Relaxed structures: SiO2

In SiO2, one Si atom in 8 (site 2 of 2) was replaced by B, Al or Sb. All runs used one cell of 24 atoms, in which the atoms and the lattice relaxed.

Al substituting for Si (site 2 of 2) in SiO2 (C2/c), 1 in 8, spin-polarized, relaxed in PBEsol (VASP):
24
Lattice="-3.6423 0.0746 6.3252 7.3002 -0.0802 -0.0621 3.5809 6.2944 0.004" pbc="T T T"
O 9.252 5.815 -0.004
Si 5.613 1.119 0.185
O 4.061 1.605 0.303
Al 8.334 4.383 0.399
O 4.578 4.471 1.067
O 6.418 1.586 1.521
O 7.993 4.473 2.108
Si 4.326 4.518 2.67
O 1.467 1.609 2.81
Si -0.089 1.154 2.905
O 3.4 5.816 3.02
O 3.6 3.155 3.115
O 3.8 0.499 3.29
O 5.744 4.683 3.446
Si 7.303 5.162 3.38
Si 2.871 1.804 3.604
O -0.752 1.809 4.225
O 0.748 4.731 4.791
O 2.632 1.91 5.209
Si -1.004 1.815 5.835
O 3.142 4.623 5.932
Si 1.636 5.176 6.07
O -1.905 0.503 6.218
O -1.773 3.122 6.298

Sb substituting for Si (site 2 of 2) in SiO2 (C2/c), 1 in 8, spin-polarized, relaxed in PBEsol (VASP):
24
Lattice="-3.8527 0.3075 6.6445 7.33 -0.0973 -0.295 3.5811 6.24 0.1164" pbc="T T T"
Si 5.567 1.039 0.022
O 4.006 1.487 0.136
Sb 8.496 4.139 0.581
O 4.366 4.376 1.106
O 6.335 1.493 1.388
O 8.317 5.277 2.241
Si 4.432 4.484 2.732
Si -0.182 1.219 3.037
O 1.169 2.162 3.028
O 5.984 4.383 3.185
O 3.836 5.905 3.222
O 3.52 3.285 3.306
O 3.28 0.648 3.492
Si 7.274 5.331 3.489
Si 2.604 2.068 3.833
O -1.037 1.554 4.37
O 0.647 4.88 5.134
O 2.372 2.178 5.43
O 5.354 3.221 5.784
Si -1.25 1.867 5.958
O 5.467 6.008 6.39
O 2.896 4.783 6.462
Si 1.367 5.321 6.513
O -2.231 0.708 6.571
